Relaxed structures: AlAs

The amount of Bi in AlAs was varied, by putting it in place of one As atom in cells of 54, 32 and 16 atoms. In each cell the atoms and the lattice relaxed.

AlAs (F-43m), relaxed in HSE06 (our DFT code):
{"group": "F-43m", "cell": {"a": 5.682}, "sites": [["Al", "4a", 0, 0, 0], ["As", "4c", 0.25, 0.25, 0.25]]}

AlAs (F-43m), relaxed in mBEEF (VASP):
{"group": "F-43m", "cell": {"a": 5.673}, "sites": [["Al", "4a", 0, 0, 0], ["As", "4c", 0.25, 0.25, 0.25]]}

AlAs (F-43m), relaxed in revPBE0 (VASP):
{"group": "F-43m", "cell": {"a": 5.694}, "sites": [["Al", "4a", 0, 0, 0], ["As", "4c", 0.25, 0.25, 0.25]]}

Bi substituting for As in AlAs (F-43m), 3.7% Bi, relaxed in HSE06 (our DFT code):
{"group": "F-43m", "cell": {"a": 17.119}, "sites": [["Al", "4a", 0, 0, 0], ["Al", "16e", 0.161, 0.161, 0.661], ["Al", "16e", 0.1665, 0.1665, 0.3335], ["Al", "24f", 0, 0, 0.3332], ["Al", "48h", 0.0003, 0.1668, 0.1668], ["As", "16e", 0.0832, 0.0832, 0.4168], ["As", "16e", 0.0833, 0.0833, 0.0833], ["As", "24g", 0.0835, 0.25, 0.25], ["As", "48h", 0.082, 0.082, 0.7504], ["Bi", "4d", 0.25, 0.25, 0.75]]}

Bi substituting for As in AlAs (F-43m), 3.7% Bi, relaxed in PBEsol (our DFT code):
{"group": "F-43m", "cell": {"a": 17.097}, "sites": [["Al", "4a", 0, 0, 0], ["Al", "16e", 0.1608, 0.1608, 0.6608], ["Al", "16e", 0.1665, 0.1665, 0.3335], ["Al", "24f", 0, 0, 0.3332], ["Al", "48h", 0.0003, 0.1668, 0.1668], ["As", "16e", 0.0832, 0.0832, 0.4168], ["As", "16e", 0.0833, 0.0833, 0.0833], ["As", "24g", 0.0836, 0.25, 0.25], ["As", "48h", 0.0819, 0.0819, 0.7504], ["Bi", "4d", 0.25, 0.25, 0.75]]}

Bi substituting for As in AlAs (F-43m), 3.7% Bi, relaxed in r2SCAN (our DFT code):
{"group": "F-43m", "cell": {"a": 17.108}, "sites": [["Al", "4a", 0, 0, 0], ["Al", "16e", 0.1609, 0.1609, 0.6609], ["Al", "16e", 0.1665, 0.1665, 0.3335], ["Al", "24f", 0, 0, 0.3332], ["Al", "48h", 0.0003, 0.1668, 0.1668], ["As", "16e", 0.0832, 0.0832, 0.4168], ["As", "16e", 0.0833, 0.0833, 0.0833], ["As", "24g", 0.0835, 0.25, 0.25], ["As", "48h", 0.0819, 0.0819, 0.7504], ["Bi", "4d", 0.25, 0.25, 0.75]]}

Bi substituting for As in AlAs (F-43m), 3.7% Bi, relaxed in mBEEF (VASP):
{"group": "F-43m", "cell": {"a": 17.092}, "sites": [["Al", "4a", 0, 0, 0], ["Al", "16e", 0.161, 0.161, 0.661], ["Al", "16e", 0.1665, 0.1665, 0.3335], ["Al", "24f", 0, 0, 0.3332], ["Al", "48h", 0.0003, 0.1668, 0.1668], ["As", "16e", 0.0832, 0.0832, 0.4168], ["As", "16e", 0.0833, 0.0833, 0.0833], ["As", "24g", 0.0835, 0.25, 0.25], ["As", "48h", 0.082, 0.082, 0.7503], ["Bi", "4d", 0.25, 0.25, 0.75]]}

Bi substituting for As in AlAs (F-43m), 3.7% Bi, relaxed in revPBE0 (VASP):
{"group": "F-43m", "cell": {"a": 17.154}, "sites": [["Al", "4a", 0, 0, 0], ["Al", "16e", 0.161, 0.161, 0.661], ["Al", "16e", 0.1665, 0.1665, 0.3335], ["Al", "24f", 0, 0, 0.3332], ["Al", "48h", 0.0003, 0.1668, 0.1668], ["As", "16e", 0.0832, 0.0832, 0.4168], ["As", "16e", 0.0833, 0.0833, 0.0833], ["As", "24g", 0.0835, 0.25, 0.25], ["As", "48h", 0.082, 0.082, 0.7503], ["Bi", "4d", 0.25, 0.25, 0.75]]}

Bi substituting for As in AlAs (F-43m), 6.25% Bi, relaxed in HSE06 (our DFT code):
{"group": "I-43m", "cell": {"a": 11.443}, "sites": [["Al", "8c", 0.1341, 0.1341, 0.8659], ["Al", "24g", 0.1236, 0.1236, 0.3753], ["As", "6b", 0, 0, 0.5], ["As", "24g", 0.0002, 0.2527, 0.2527], ["Bi", "2a", 0, 0, 0]]}

Bi substituting for As in AlAs (F-43m), 6.25% Bi, relaxed in PBEsol (our DFT code):
{"group": "I-43m", "cell": {"a": 11.428}, "sites": [["Al", "8c", 0.1345, 0.1345, 0.8655], ["Al", "24g", 0.1235, 0.1235, 0.3753], ["As", "6b", 0, 0, 0.5], ["As", "24g", 0.0003, 0.2529, 0.2529], ["Bi", "2a", 0, 0, 0]]}

Bi substituting for As in AlAs (F-43m), 6.25% Bi, relaxed in r2SCAN (our DFT code):
{"group": "I-43m", "cell": {"a": 11.437}, "sites": [["Al", "8c", 0.1343, 0.1343, 0.8657], ["Al", "24g", 0.1236, 0.1236, 0.3753], ["As", "6b", 0, 0, 0.5], ["As", "24g", 0.0002, 0.2528, 0.2528], ["Bi", "2a", 0, 0, 0]]}

Bi substituting for As in AlAs (F-43m), 6.25% Bi, relaxed in mBEEF (VASP):
{"group": "I-43m", "cell": {"a": 11.425}, "sites": [["Al", "8c", 0.1342, 0.1342, 0.8658], ["Al", "24g", 0.1236, 0.1236, 0.3753], ["As", "6b", 0, 0, 0.5], ["As", "24g", 0.0001, 0.2527, 0.2527], ["Bi", "2a", 0, 0, 0]]}

Bi substituting for As in AlAs (F-43m), 6.25% Bi, relaxed in revPBE0 (VASP):
{"group": "I-43m", "cell": {"a": 11.468}, "sites": [["Al", "8c", 0.1342, 0.1342, 0.8658], ["Al", "24g", 0.1236, 0.1236, 0.3753], ["As", "6b", 0, 0, 0.5], ["As", "24g", 0.0002, 0.2527, 0.2527], ["Bi", "2a", 0, 0, 0]]}

Bi substituting for As in AlAs (F-43m), 12.5% Bi, relaxed in HSE06 (our DFT code):
{"group": "F-43m", "cell": {"a": 11.528}, "sites": [["Al", "16e", 0.1186, 0.1186, 0.6186], ["Al", "16e", 0.1255, 0.1255, 0.1255], ["As", "4c", 0.25, 0.25, 0.25], ["As", "24f", 0, 0, 0.2494], ["Bi", "4d", 0.25, 0.25, 0.75]]}

Bi substituting for As in AlAs (F-43m), 12.5% Bi, relaxed in PBEsol (our DFT code):
{"group": "F-43m", "cell": {"a": 11.514}, "sites": [["Al", "16e", 0.1183, 0.1183, 0.6183], ["Al", "16e", 0.1255, 0.1255, 0.1255], ["As", "4c", 0.25, 0.25, 0.25], ["As", "24f", 0, 0, 0.2493], ["Bi", "4d", 0.25, 0.25, 0.75]]}

Bi substituting for As in AlAs (F-43m), 12.5% Bi, relaxed in r2SCAN (our DFT code):
{"group": "F-43m", "cell": {"a": 11.524}, "sites": [["Al", "16e", 0.1185, 0.1185, 0.6185], ["Al", "16e", 0.1255, 0.1255, 0.1255], ["As", "4c", 0.25, 0.25, 0.25], ["As", "24f", 0, 0, 0.2494], ["Bi", "4d", 0.25, 0.25, 0.75]]}

Bi substituting for As in AlAs (F-43m), 12.5% Bi, relaxed in WC (ABINIT):
{"group": "F-43m", "cell": {"a": 11.517}, "sites": [["Al", "16e", 0.1184, 0.1184, 0.6184], ["Al", "16e", 0.1255, 0.1255, 0.1255], ["As", "4c", 0.25, 0.25, 0.25], ["As", "24f", 0, 0, 0.2493], ["Bi", "4d", 0.25, 0.25, 0.75]]}

Bi substituting for As in AlAs (F-43m), 12.5% Bi, relaxed in mBEEF (VASP):
{"group": "F-43m", "cell": {"a": 11.513}, "sites": [["Al", "16e", 0.1185, 0.1185, 0.6185], ["Al", "16e", 0.1255, 0.1255, 0.1255], ["As", "4c", 0.25, 0.25, 0.25], ["As", "24f", 0, 0, 0.2496], ["Bi", "4d", 0.25, 0.25, 0.75]]}

Bi substituting for As in AlAs (F-43m), 12.5% Bi, relaxed in revPBE0 (VASP):
{"group": "F-43m", "cell": {"a": 11.554}, "sites": [["Al", "16e", 0.1186, 0.1186, 0.6186], ["Al", "16e", 0.1255, 0.1255, 0.1255], ["As", "4c", 0.25, 0.25, 0.25], ["As", "24f", 0, 0, 0.2495], ["Bi", "4d", 0.25, 0.25, 0.75]]}
